Relaxed structures: Ti4Mo

Films of Ti4Mo were cut with (001), (010) or (100) faces. Each has the bulk's composition, and bare surfaces. Indices refer to the conventional cell of the ordered crystal (P21/m). The in-plane lattice was held at the bulk's, and all atoms relaxed.

The (001) surface of Ti4Mo (P21/m), 8.0 Å film, relaxed in r2SCAN:
10
Lattice="4.7169 0 0 0 4.3533 0 0 0 19.3617" pbc="T T F"
Ti 2.414 1.088 6.616
Ti 0.055 3.265 6.604
Mo 2.413 3.265 8.032
Ti 0.057 1.088 8.084
Ti 2.414 1.088 9.662
Ti 0.051 3.265 9.699
Mo 0.053 1.088 11.33
Ti 2.408 3.265 11.278
Ti 0.052 3.265 12.746
Ti 2.411 1.088 12.758

The (001) surface of Ti4Mo (P21/m), 8.0 Å film, relaxed in PBEsol:
10
Lattice="4.6273 0 0 0 4.367 0 0 0 19.3617" pbc="T T F"
Ti 2.367 1.092 6.655
Ti 0.053 3.275 6.65
Ti 0.054 1.092 8.112
Mo 2.366 3.275 8.06
Ti 2.367 1.092 9.67
Ti 0.052 3.275 9.691
Mo 0.052 1.092 11.302
Ti 2.365 3.275 11.25
Ti 2.366 1.092 12.711
Ti 0.052 3.275 12.707

The (100) surface of Ti4Mo (P21/m), 8.9 Å film, relaxed in r2SCAN:
20
Lattice="4.3533 0 0 0 8.4189 0 0 0 21.091" pbc="T T F"
Ti 1.088 0.137 6.489
Mo 3.265 1.714 7.003
Ti 1.088 3.153 7.328
Ti 3.265 5.027 7.391
Ti 3.265 7.878 8.339
Ti 1.088 6.353 8.353
Ti 1.088 0.98 9.028
Ti 3.265 2.727 9.378
Mo 1.088 4.129 9.841
Ti 3.265 5.649 10.136
Ti 1.088 7.408 10.955
Mo 3.265 0.508 11.25
Ti 1.088 1.91 11.713
Ti 3.265 3.657 12.063
Ti 3.265 6.703 12.738
Ti 1.088 5.179 12.752
Ti 1.088 8.029 13.7
Ti 3.265 1.484 13.763
Mo 1.088 2.924 14.088
Ti 3.265 4.5 14.602

The (100) surface of Ti4Mo (P21/m), 8.9 Å film, relaxed in PBEsol:
20
Lattice="4.367 0 0 0 8.2615 0 0 0 21.091" pbc="T T F"
Ti 1.092 0.143 6.539
Mo 3.275 1.687 7.064
Ti 1.092 3.101 7.355
Ti 3.275 4.898 7.466
Ti 1.092 6.241 8.38
Ti 3.275 7.749 8.415
Ti 1.092 0.978 9.039
Ti 3.275 2.656 9.407
Mo 1.092 4.055 9.849
Ti 3.275 5.551 10.149
Ti 1.092 7.261 10.942
Mo 3.275 0.496 11.242
Ti 1.092 1.895 11.684
Ti 3.275 3.573 12.052
Ti 1.092 5.063 12.676
Ti 3.275 6.571 12.711
Ti 1.092 7.914 13.625
Ti 3.275 1.45 13.736
Mo 1.092 2.864 14.027
Ti 3.275 4.407 14.552
